SrCa2Fe2O5 (Immm)

The starting structure is that of Sr3Fe2O5 (Immm), with the Sr on one of its sites replaced by Ca.

Method
VASP relaxed the atoms and the lattice in PBE+U, with PBE PAW potentials (O, Ca_pv, Fe_pv, Sr_sv), a 520 eV cutoff, Gaussian smearing of 0.05 eV, U = 5.3 eV on Fe d and 5×5×5 k-points along the computed cell's own vectors. r2SCAN was run once at that geometry, with no U, from the same starting spins. The spins are collinear and spin–orbit coupling is left out, so no moment has an orbital part. An atom's moment is the part within a sphere round it, so the atoms' moments needn't add up to the cell's. In a test, such moments on V to Ni lay typically 0.2 to 0.4 μB from measured ordered moments. In a test, a search of spin orders like the one below ended with antiparallel spins for three in four known antiferromagnets, and with parallel ones for seven in eight ferromagnets.

Computing times, on virtual CPUs of a shared server
Method | k-points | Work | Runs | Total CPU time
PBE+U (VASP) | 5×5×5 | 1 cell of 20 atoms, relaxed | 8 | 6.3 h
r2SCAN (VASP) | 5×5×5 | 1 cell of 20 atoms, fixed geometry | 1 | 1.7 h
A total includes any relaxation, mostly from another method's geometry, and further runs for band edges, spin states, other properties or references, whose cells and meshes can differ.

The PBE+U formation energy is against the pure elements, each relaxed by the same method but with no U on Fe. It includes the fitted corrections of Wang et al. (2021) that the Materials Project uses: −0.687 eV for each O and −2.256 eV for each Fe. In a test on known compounds, such values lay typically 0.05 eV per atom from measured enthalpies, and over 0.18 in one case of ten. It doesn't show whether the crystal is stable against other compounds.

Results
Property | Method and value
Net spin moment of the 20-atom cell | PBE+U gives 0.00 μB, r2SCAN gives 0.00 μB
Formation energy | PBE+U gives −2.509 eV/atom
Volume | PBE+U gives 13.77 Å³ per atom

In PBE+U the state given has antiparallel spins that cancel, and a gap at the computed k-points. Its spins started with sizes of 5 μB on Fe. The cell was doubled to hold this order. The crystal was first relaxed from a start with parallel spins, and two other patterns of signs were then tried at that geometry. The lower lay 69 meV per atom of Fe below the first state, so it was relaxed in its turn and is the one given. The first had parallel spins, with a net moment of 16.00 μB for this cell. An order that wasn't tried may lie lower. The relaxation kept the symmetry of the atoms and their starting spins. Any distortions of under 0.02 Å were then averaged out.

Structure
The crystal is orthorhombic (Immm). Its 20-atom cell in JSON:
{"lattice_angstrom": [[3.386, -3.9467, 0.0], [3.386, 3.9467, 0.0], [-1.693, 1.9734, 10.3065]], "species": ["O", "O", "O", "O", "O", "O", "O", "O", "O", "O", "Ca", "Ca", "Ca", "Ca", "Fe", "Fe", "Fe", "Fe", "Sr", "Sr"], "fractional": [[0.1982, 0.0, 0.3964], [0.8018, 0.0, 0.6036], [0.3512, 0.75, 0.2024], [0.6488, 0.25, 0.7976], [0.0, 0.0, 0.0], [0.6982, 0.5, 0.3964], [0.3018, 0.5, 0.6036], [0.8512, 0.25, 0.2024], [0.1488, 0.75, 0.7976], [0.5, 0.5, 0.0], [0.3086, 0.0, 0.6171], [0.6914, 0.0, 0.3829], [0.8086, 0.5, 0.6171], [0.1914, 0.5, 0.3829], [0.1005, 0.0, 0.2009], [0.8995, 0.0, 0.7991], [0.6005, 0.5, 0.2009], [0.3995, 0.5, 0.7991], [0.5, 0.0, 0.0], [0.0, 0.5, 0.0]]}

Spin moments in μB, in the same order of atoms:
PBE+U: 0.06 −0.06 0.00 0.00 0.00 −0.06 0.06 0.00 0.00 0.00 0.01 −0.01 −0.01 0.01 3.68 −3.68 −3.68 3.68 0.00 0.00
r2SCAN: 0.10 −0.10 0.00 0.00 0.00 −0.10 0.10 0.00 0.00 0.00 0.01 −0.01 −0.01 0.01 3.54 −3.54 −3.54 3.54 0.00 0.00